Crystal record: Ta6Co7 (R-3m)

The starting structure is that of Nb6Co7 (R-3m), with Nb replaced by Ta.

Method
Structure relaxed by PBEsol in the program VASP. Relaxed separately: the machine-learned potential MACE-MPA-0.

Computing times, on virtual CPUs of a shared server
Method | k-points | One run
PBEsol (VASP) | 7×7×7 | 3.8 min on 4 CPUs
MACE-MPA-0 | n/a | under 1 s on 1 CPU
One run is the wall time to compute the 13-atom cell from scratch, at fixed geometry with those k-points, plus any analysis of its bands, orbitals and charges, which differs between methods.

The density of states is a broadened average over interpolated bands, and can be 20% or more from the value at the Fermi level itself. The properties listed below are for a state with no moment on Co. The k-mesh alone can make changes of about 3% in the density of states, so its trend here is hardly resolved.

Structure
The crystal is trigonal (R-3m). Its primitive cell in fractional coordinates:
a, b, c = 4.8, 4.8, 9.045 Å; α, β, γ = 105.39°, 105.39°, 60°
Co 0 0 0
Co 0.9107 0.4063 0.2278
Co 0.9107 0.9107 0.2278
Co 0.4063 0.9107 0.2278
Co 0.0893 0.5937 0.7722
Co 0.0893 0.0893 0.7722
Co 0.5937 0.0893 0.7722
Ta 0.8357 0.8357 0.5071
Ta 0.1643 0.1643 0.4929
Ta 0.657 0.657 0.9711
Ta 0.343 0.343 0.0289
Ta 0.5512 0.5512 0.6536
Ta 0.4488 0.4488 0.3464

Stability
At 0 K, MACE-MPA-0 finds no imaginary vibration in a supercell of 52 atoms.

Properties
Property | Method and value
Formation energy (eV/atom) | PBEsol gives −0.278, MACE-MPA-0 gives −0.235
Volume per atom (Å³) | PBEsol gives 13.22, MACE-MPA-0 gives 13.77
Bulk modulus (GPa) | MACE-MPA-0 gives 221
Density of states within 0.4 eV of E_F (states/eV per atom) | PBEsol gives 1.12

It has no band gap in PBEsol, and the states at the Fermi level are mainly Co d and Ta d.